Tetragonal Mn3FeRh2 from first principles

This crystal was built from Hf3FeRh2 (P4/mmm) by replacing Hf by Mn.

Structure relaxed by r2SCAN in our DFT code. Relaxed separately: PBEsol (our DFT code), the machine-learned potential SevenNet-0 and OFR2 (VASP).

Computing times, on virtual CPUs of a shared AMD EPYC server
Method | k-points | One run
r2SCAN (our DFT code) | 12×12×4 | 87 s on 1 CPU
PBEsol (our DFT code) | 12×12×4 | 52 s on 1 CPU
r2SCAN+SOC (VASP) | 12×12×4 | not given
OFR2 (VASP) | 12×12×4 | not given
LAK (VASP) | 12×12×4 | not given
SevenNet-0 | n/a | under 1 s on 1 CPU
PBEsol+DMFT (w2dynamics) | 14×14×4 | not given
One run is the wall time to compute the 6-atom cell from scratch, at fixed geometry with those k-points, plus any analysis of its bands, orbitals and charges, which differs between methods. DMFT's k-points and times are for primitive cells, which can have fewer atoms, and one run covers its bands and all the iterations of its loop.

r2SCAN tends to overstate a metal's moments. The formation energy's elemental references include antiferromagnetic fcc Mn. OFR2 is an orbital-free form of r2SCAN, made for metals, which takes the density's Laplacian in place of the kinetic energy density. The density of states is a broadened average over interpolated bands, and can be 20% or more from the value at the Fermi level itself. The spins were started parallel, and another order may lie lower.

Property | Method and value
Formation energy (eV/atom) | r2SCAN gives −0.201, PBEsol gives 0.004, SevenNet-0 gives −0.108, OFR2 gives −0.114
Spin moment per atom (μB) | r2SCAN gives 2.52, PBEsol gives 1.84, OFR2 gives 1.87
Volume per atom (Å³) | r2SCAN gives 13.85, PBEsol gives 12.43, SevenNet-0 gives 12.53, OFR2 gives 12.66
Bulk modulus (GPa) | PBEsol gives 215, SevenNet-0 gives 210
Density of states at E_F (states/eV per atom) | r2SCAN gives 1.01, PBEsol gives 0.81, OFR2 gives 0.67
Shear modulus (GPa) | PBEsol gives 103, SevenNet-0 gives 84
Debye temperature from elasticity (K) | PBEsol gives 473, SevenNet-0 gives 428
Highest phonon at Γ (cm⁻¹) | r2SCAN gives 258, PBEsol gives 288, SevenNet-0 gives 322

It has no band gap in r2SCAN, and the states at the Fermi level are mainly Mn d, Rh d and Fe d. Dynamical mean-field theory (PBEsol+DMFT in w2dynamics; U = 6.6 eV and J = 0.82 eV on Fe d; U = 6 eV and J = 0.76 eV on Mn d; U = 4.5 eV and J = 0.67 eV on Rh d) describes the paramagnet at 600 K. Such results depend on U and J. The paramagnet is a bad metal, in which d electrons of Mn scatter too strongly to form quasiparticles, so it has no mass enhancement. It has unscreened d moments of up to 3.8 μB.

At 0 K, r2SCAN finds no imaginary vibration at the zone centre.

The crystal is tetragonal (P4/mmm). Its primitive cell in POSCAR format:
Mn3FeRh2
1.0
2.9926 0 0
0 2.9926 0
0 0 9.278
Fe Rh Mn
1 2 3
Direct
0.5 0.5 0.5
0.5 0.5 0.1655
0.5 0.5 0.8345
0 0 0
0 0 0.3287
0 0 0.6713